Relaxed structures: Ga3Al2Sb5

One point defect at a time was put into Ga3Al2Sb5: Sb-on-Ga antisite (site 1 of 3); Ga vacancy (site 2 of 3). The perfect cell has 30 atoms. Its lattice was held, and the atoms relaxed.

Ga3Al2Sb5 (Cm), relaxed in PBEsol (VASP):
{"group": "Cm", "cell": {"a": 7.517, "b": 4.34, "c": 17.876, "beta": 98.06}, "sites": [["Al", "2a", 0.2004, 0, 0.6009], ["Al", "2a", 0.2996, 0.5, 0.3992], ["Ga", "2a", 0.1005, 0.5, 0.8013], ["Ga", "2a", 0.3996, 0, 0.1988], ["Ga", "2a", 0.4999, 0.5, 0.9999], ["Sb", "2a", 0.0498, 0, 0.1493], ["Sb", "2a", 0.1501, 0.5, 0.9505], ["Sb", "2a", 0.2506, 0, 0.7516], ["Sb", "2a", 0.3501, 0.5, 0.5501], ["Sb", "2a", 0.4494, 0, 0.3485]]}

A neutral Sb-on-Ga antisite (site 1 of 3) in Ga3Al2Sb5 (Cm), 30-atom cell, spin-polarized, relaxed in PBEsol (VASP):
30
Lattice="-6.5099 -3.7585 0 6.5099 -3.7585 0 2.17 1.2528 17.6995" pbc="T T T"
Ga 2.184 -3.77 0.062
Ga -2.173 -3.741 0.062
Sb -2.188 -3.763 2.69
Sb 2.156 -3.772 2.69
Sb -0.025 -0.015 2.898
Ga -0.017 -4.983 3.561
Ga -2.218 -1.281 3.58
Ga 2.186 -1.282 3.561
Sb 0.003 -4.994 6.197
Sb -2.172 -1.254 6.216
Sb 2.186 -1.259 6.197
Al -4.344 -2.508 7.061
Al 0.009 -2.495 7.083
Al 4.353 -2.503 7.083
Sb -4.348 -2.51 9.711
Sb -0.006 -2.504 9.745
Sb 4.338 -2.512 9.745
Al -2.183 -3.756 10.61
Al 2.165 -3.771 10.61
Al 0.01 0.006 10.618
Sb -2.176 -3.753 13.275
Sb 2.172 -3.767 13.275
Sb 0.025 0.015 13.273
Ga -0.009 -4.999 14.101
Ga 2.176 -1.267 14.101
Ga -2.145 -1.238 14.064
Sb -0.197 -4.886 16.736
Sb 2.18 -1.486 16.736
Sb -1.958 -1.13 16.692
Sb -4.324 -2.496 17.684

A neutral Ga vacancy (site 2 of 3) in Ga3Al2Sb5 (Cm), 30-atom cell, spin-polarized, relaxed in PBEsol (VASP):
29
Lattice="-6.5099 -3.7585 0 6.5099 -3.7585 0 2.17 1.2528 17.6995" pbc="T T T"
Sb -2.167 -3.778 2.577
Sb 2.183 -3.751 2.578
Sb 6.495 -3.746 2.577
Ga 0.004 -5.009 3.508
Ga -2.171 -1.261 3.489
Ga 2.162 -1.249 3.489
Sb 0.004 -5.009 6.196
Sb -2.169 -1.257 6.171
Sb 2.167 -1.249 6.171
Al -4.332 -2.511 7.123
Al 0 -2.496 7.123
Al 4.331 -2.511 7.11
Sb -4.328 -2.512 9.821
Sb 0.001 -2.492 9.821
Sb 4.33 -2.511 9.811
Al -2.15 -3.771 10.772
Al 2.153 -3.768 10.771
Al 6.509 -3.735 10.772
Sb -1.895 -3.914 13.469
Sb 1.904 -3.912 13.468
Sb 6.512 -3.443 13.469
Ga -2.167 -1.255 14.05
Ga 2.17 -1.249 14.05
Sb -0.004 -5.014 16.471
Sb 4.338 -5.011 16.76
Sb 2.169 -1.254 16.76
Ga 2.111 -6.232 17.585
Ga -0.002 -2.573 17.585
Ga 4.392 -2.475 17.589
